Relaxed structures: CuInS2

In CuInS2, one In atom in 8 was replaced by As or Ru. All runs used one cell of 32 atoms, in which the atoms and the lattice relaxed.

CuInS2 (P-4m2), relaxed in HSEsol:
{"group": "P-4m2", "cell": {"a": 3.905, "c": 5.45}, "sites": [["Cu", "1a", 0, 0, 0], ["In", "1c", 0.5, 0.5, 0.5], ["S", "2g", 0, 0.5, 0.2256]]}

As substituting for In in CuInS2 (P-4m2), 1 in 8, relaxed in r2SCAN:
{"group": "I-42m", "cell": {"a": 11.103, "c": 11.01}, "sites": [["As", "2a", 0, 0, 0], ["Cu", "16j", 0.0001, 0.249, 0.7503], ["In", "2b", 0, 0, 0.5], ["In", "4c", 0, 0.5, 0], ["In", "8i", 0.2482, 0.2482, 0.9998], ["S", "8i", 0.1248, 0.1248, 0.8578], ["S", "8i", 0.1257, 0.1257, 0.3623], ["S", "16j", 0.1248, 0.3748, 0.1388]]}

As substituting for In in CuInS2 (P-4m2), 1 in 8, relaxed in PBEsol:
{"group": "I-42m", "cell": {"a": 11.018, "c": 10.933}, "sites": [["As", "2a", 0, 0, 0], ["Cu", "16j", 0.0004, 0.2492, 0.2497], ["In", "2b", 0, 0, 0.5], ["In", "4c", 0, 0.5, 0], ["In", "8i", 0.2481, 0.2481, 0.9999], ["S", "8i", 0.1243, 0.1243, 0.8563], ["S", "8i", 0.1259, 0.1259, 0.3603], ["S", "16j", 0.1249, 0.3749, 0.641]]}

As substituting for In in CuInS2 (P-4m2), 1 in 8, relaxed in r2SCAN+rVV10:
{"group": "I-42m", "cell": {"a": 11.057, "c": 10.96}, "sites": [["As", "2a", 0, 0, 0], ["Cu", "16j", 0.0001, 0.2491, 0.2498], ["In", "2b", 0, 0, 0.5], ["In", "4c", 0, 0.5, 0], ["In", "8i", 0.248, 0.248, 0.9998], ["S", "8i", 0.1247, 0.1247, 0.8572], ["S", "8i", 0.1258, 0.1258, 0.3621], ["S", "16j", 0.1249, 0.3749, 0.1393]]}

As substituting for In in CuInS2 (P-4m2), 1 in 8, relaxed in HSEsol:
{"group": "I-42m", "cell": {"a": 11.04, "c": 10.904}, "sites": [["As", "2a", 0, 0, 0], ["Cu", "16j", 0.0003, 0.2492, 0.2493], ["In", "2b", 0, 0, 0.5], ["In", "4c", 0, 0.5, 0], ["In", "8i", 0.2494, 0.2494, 0.0001], ["S", "8i", 0.1251, 0.1251, 0.8613], ["S", "8i", 0.1253, 0.1253, 0.3633], ["S", "16j", 0.1248, 0.3749, 0.6373]]}

As substituting for In in CuInS2 (P-4m2), 1 in 8, relaxed in HSE06:
{"group": "I-42m", "cell": {"a": 11.164, "c": 11.049}, "sites": [["As", "2a", 0, 0, 0], ["Cu", "16j", 0, 0.2491, 0.2492], ["In", "2b", 0, 0, 0.5], ["In", "4c", 0, 0.5, 0], ["In", "8i", 0.2495, 0.2495, 0.0001], ["S", "8i", 0.1251, 0.1251, 0.863], ["S", "8i", 0.1252, 0.1252, 0.3647], ["S", "16j", 0.1249, 0.3749, 0.6358]]}

Ru substituting for In in CuInS2 (P-4m2), 1 in 8, spin-polarized, relaxed in r2SCAN:
{"group": "I-42m", "cell": {"a": 10.999, "c": 10.984}, "sites": [["Cu", "16j", 0.0038, 0.2462, 0.7501], ["In", "2b", 0, 0, 0.5], ["In", "4c", 0, 0.5, 0], ["In", "8i", 0.2429, 0.2429, 0.9971], ["Ru", "2a", 0, 0, 0], ["S", "8i", 0.1125, 0.1125, 0.8644], ["S", "8i", 0.1274, 0.1274, 0.3636], ["S", "16j", 0.1248, 0.3733, 0.14]]}

Ru substituting for In in CuInS2 (P-4m2), 1 in 8, spin-polarized, relaxed in PBEsol:
{"group": "I-42m", "cell": {"a": 10.988, "c": 10.776}, "sites": [["Cu", "16j", 0.0046, 0.2458, 0.7541], ["In", "2b", 0, 0, 0.5], ["In", "4c", 0, 0.5, 0], ["In", "8i", 0.2472, 0.2472, 0.9974], ["Ru", "2a", 0, 0, 0], ["S", "8i", 0.1134, 0.1134, 0.8693], ["S", "8i", 0.1254, 0.1254, 0.3579], ["S", "16j", 0.1258, 0.3739, 0.6433]]}

Ru substituting for In in CuInS2 (P-4m2), 1 in 8, spin-polarized, relaxed in r2SCAN+rVV10:
{"group": "I-42m", "cell": {"a": 10.955, "c": 10.932}, "sites": [["Cu", "16j", 0.004, 0.2464, 0.7498], ["In", "2b", 0, 0, 0.5], ["In", "4c", 0, 0.5, 0], ["In", "8i", 0.2427, 0.2427, 0.997], ["Ru", "2a", 0, 0, 0], ["S", "8i", 0.1124, 0.1124, 0.8639], ["S", "8i", 0.1275, 0.1275, 0.3634], ["S", "16j", 0.1247, 0.3731, 0.1404]]}

Ru substituting for In in CuInS2 (P-4m2), 1 in 8, spin-polarized, relaxed in HSEsol:
{"group": "I-42m", "cell": {"a": 10.895, "c": 10.96}, "sites": [["Cu", "16j", 0.0026, 0.2471, 0.7481], ["In", "2b", 0, 0, 0.5], ["In", "4c", 0, 0.5, 0], ["In", "8i", 0.242, 0.242, 0.9976], ["Ru", "2a", 0, 0, 0], ["S", "8i", 0.1118, 0.1118, 0.8646], ["S", "8i", 0.1282, 0.1282, 0.3664], ["S", "16j", 0.1242, 0.3729, 0.138]]}

Ru substituting for In in CuInS2 (P-4m2), 1 in 8, spin-polarized, relaxed in HSE06:
{"group": "I-42m", "cell": {"a": 11.015, "c": 11.116}, "sites": [["Cu", "16j", 0.0025, 0.2469, 0.7482], ["In", "2b", 0, 0, 0.5], ["In", "4c", 0, 0.5, 0], ["In", "8i", 0.2423, 0.2423, 0.9977], ["Ru", "2a", 0, 0, 0], ["S", "8i", 0.112, 0.112, 0.8659], ["S", "8i", 0.1281, 0.1281, 0.3676], ["S", "16j", 0.1242, 0.373, 0.1365]]}
